HfRuN2 (P4/mmm)

HfRuN2 was derived from HfZrN2 (P4/mmm; itself made from ZrN by substitution) by replacing Zr by Ru.

How was it computed?
VASP relaxed the cell in PBEsol, with PBE PAW potentials (N, Ru_pv, Hf_pv), a 520 eV cutoff, Gaussian smearing of 0.1 eV. That geometry also served for rSCAN (VASP). A copy was also relaxed with the machine-learned potential PET-OMat-S.

Computing times, on virtual CPUs of a shared server
Method | k-points | One run
PBEsol (VASP) | 11×11×8 | 2.2 min on 1 CPU
rSCAN (VASP) | 11×11×8 | 5.3 min on 1 CPU
HSE06 (VASP) | 6×6×4 | 15 min on 8 CPUs
PET-OMat-S | n/a | under 1 s on 1 CPU
One run is the wall time to compute the 4-atom cell from scratch, at fixed geometry with those k-points, plus any analysis of its bands, orbitals and charges, which differs between methods.

A machine-learned potential finds that this structure, once disturbed, distorts and gains at least 51 meV per atom. PBEsol: This metal's phonons change too much with the k-mesh or smearing to give. The Fermi velocity is from interpolated bands, which at times puts it 10 to 20% too low. The density of states is a broadened average over interpolated bands, and can be 20% or more from the value at the Fermi level itself. Bulk HfRuN2 was computed with parallel spins. At its relaxed geometry under PBEsol, the lower of two antiparallel starts ends within 15 meV per magnetic atom, so the true order is left open. A review of the runs doubts the spin moment per atom from HSE06 (VASP), as the k-mesh, or the interpolation on it, may be too coarse. A review of the runs doubts the spin moment per atom from HSE06 (VASP), as the run may have ended in a false, metastable or unconverged electronic or spin state.

Where are the atoms?
The crystal is tetragonal, P4/mmm (No. 123), with a = 3.103 Å, c = 4.380 Å. Its sites are N 1a (0, 0, 0), 1d (1/2, 1/2, 1/2); Ru 1c (1/2, 1/2, 0); Hf 1b (0, 0, 1/2).

What does the calculation predict?
Property | PBEsol | PET-OMat-S | rSCAN
Formation energy (eV/atom) | −0.766 | −0.667 | n/a
Spin moment per atom (μB) | 0.10 | n/a | 0.11
Volume per atom (Å³) | 10.55 | 10.82 | n/a
Bulk modulus (GPa) | n/a | 263 | n/a
Density of states at E_F (states/eV per atom) | 0.72 | n/a | 0.49
Mean Fermi velocity (10⁵ m/s) | 3.2 | n/a | 3.8

It has no band gap in PBEsol, and the states at the Fermi level are mainly Ru d.

What is known of its stability?
At 0 K, PBEsol finds it unstable, with imaginary vibration at the zone centre (down to 151i cm⁻¹).